Trigonal Gd8O8Se3S from first principles

This crystal was built from Gd2O2Se (P-3m1) by replacing 25% of the Se by S in an ordered pattern.

VASP relaxed the cell in PBE, with PBE PAW potentials (O, S, Se, Gd), a 520 eV cutoff, Gaussian smearing of 0.02 eV. A copy was also relaxed with the machine-learned potential SevenNet-l3i5.

Computing times, on virtual CPUs of a shared server
Method | k-points | One run
PBE (VASP) | 3×3×3 | 6.5 min on 16 CPUs
SevenNet-l3i5 | n/a | 1.1 s on 1 CPU
One run is the wall time to compute the 20-atom cell from scratch, at fixed geometry with those k-points, plus any analysis of its bands, orbitals and charges, which differs between methods.

The formation energy's elemental references include the S8 molecule. PBE: Without U the 4f levels lie too near the Fermi level. The spins were started parallel, and another order may lie lower.

The crystal is trigonal (P-3m1). Its primitive cell in fractional coordinates:
a, b, c = 6.858, 7.796, 7.796 Å; α, β, γ = 120°, 90°, 90°
O 0.374 0.3324 0.1662
O 0.3721 0.3333 0.6667
O 0.374 0.8338 0.1662
O 0.374 0.8338 0.6676
O 0.626 0.1662 0.3324
O 0.626 0.1662 0.8338
O 0.6279 0.6667 0.3333
O 0.626 0.6676 0.8338
S 0 0 0
Se 0 0 0.5
Se 0 0.5 0
Se 0 0.5 0.5
Gd 0.7138 0.3308 0.1654
Gd 0.7081 0.3333 0.6667
Gd 0.7138 0.8346 0.1654
Gd 0.7138 0.8346 0.6692
Gd 0.2862 0.1654 0.3308
Gd 0.2862 0.1654 0.8346
Gd 0.2919 0.6667 0.3333
Gd 0.2862 0.6692 0.8346

Method | Band gap (eV) | Formation energy (eV/atom) | Spin moment per atom (μB) | Volume per atom (Å³)
PBE | 1.50 | −3.094 | 2.80 | 18.05
SevenNet-l3i5 | n/a | −3.090 | n/a | 18.08

In PBE the valence edge is mainly Se p; the conduction edge is mainly Gd f.

At 0 K, SevenNet-l3i5 finds no imaginary vibration in a supercell of 40 atoms. Its PBE energy of mixing from Gd2O2Se and Gd2O2S in the P-3m1 structure is +3 meV/atom.